Relaxed structures: NbS

The crystal structure of NbS was changed from NiAs type to rocksalt, I41md or wurtzite. The composition was held, and the atoms and the lattice relaxed within each structure's symmetry.

NbS (P63/mmc), started as NiAs type, relaxed in LDA (Quantum ESPRESSO):
{"group": "P6_3/mmc", "cell": {"a": 3.237, "c": 6.558}, "sites": [["Nb", "2a", 0, 0, 0], ["S", "2c", "1/3", "2/3", 0.25]]}

NbS (P63/mmc), started as NiAs type, relaxed in MS-PBEl (VASP):
{"group": "P6_3/mmc", "cell": {"a": 3.276, "c": 6.657}, "sites": [["Nb", "2a", 0, 0, 0], ["S", "2c", "1/3", "2/3", 0.25]]}

NbS (Fm-3m), unstable to distortion according to a learned potential, relaxed in r2SCAN (VASP):
{"group": "Fm-3m", "cell": {"a": 5.041}, "sites": [["Nb", "4a", 0, 0, 0], ["S", "4b", 0, 0, 0.5]]}

NbS (Fm-3m), unstable to distortion according to a learned potential, relaxed in PBEsol (VASP):
{"group": "Fm-3m", "cell": {"a": 4.991}, "sites": [["Nb", "4a", 0, 0, 0], ["S", "4b", 0, 0, 0.5]]}

NbS (Fm-3m), unstable to distortion according to a learned potential, relaxed in LDA (Quantum ESPRESSO):
{"group": "Fm-3m", "cell": {"a": 4.963}, "sites": [["Nb", "4a", 0, 0, 0], ["S", "4b", 0, 0, 0.5]]}

NbS (Fm-3m), unstable to distortion according to a learned potential, relaxed in MS-PBEl (VASP):
{"group": "Fm-3m", "cell": {"a": 5.031}, "sites": [["Nb", "4a", 0, 0, 0], ["S", "4b", 0, 0, 0.5]]}

NbS (I41md), relaxed in r2SCAN (VASP):
{"group": "I4_1md", "cell": {"a": 3.321, "c": 11.301}, "sites": [["Nb", "4a", 0, 0, 0.0001], ["S", "4a", 0, 0, 0.579]]}

NbS (I41md), relaxed in PBEsol (VASP):
{"group": "I4_1md", "cell": {"a": 3.291, "c": 11.174}, "sites": [["Nb", "4a", 0, 0, 0], ["S", "4a", 0, 0, 0.5791]]}

NbS (I41md), relaxed in LDA (Quantum ESPRESSO):
{"group": "I4_1md", "cell": {"a": 3.273, "c": 11.126}, "sites": [["Nb", "4a", 0, 0, 0.9999], ["S", "4a", 0, 0, 0.5792]]}

NbS (I41md), relaxed in MS-PBEl (VASP):
{"group": "I4_1md", "cell": {"a": 3.318, "c": 11.249}, "sites": [["Nb", "4a", 0, 0, 0.0001], ["S", "4a", 0, 0, 0.579]]}

NbS (P63/mmc), started as wurtzite, unstable to distortion according to a learned potential, relaxed in r2SCAN (VASP):
{"group": "P6_3/mmc", "cell": {"a": 4.163, "c": 5.011}, "sites": [["Nb", "2d", "1/3", "2/3", 0.75], ["S", "2c", "1/3", "2/3", 0.25]]}

NbS (P63/mmc), started as wurtzite, unstable to distortion according to a learned potential, relaxed in LDA (Quantum ESPRESSO):
{"group": "P6_3/mmc", "cell": {"a": 4.114, "c": 4.928}, "sites": [["Nb", "2d", "1/3", "2/3", 0.75], ["S", "2c", "1/3", "2/3", 0.25]]}

NbS (P63/mmc), started as wurtzite, unstable to distortion according to a learned potential, relaxed in MS-PBEl (VASP):
{"group": "P6_3/mmc", "cell": {"a": 4.163, "c": 5.009}, "sites": [["Nb", "2d", "1/3", "2/3", 0.75], ["S", "2c", "1/3", "2/3", 0.25]]}
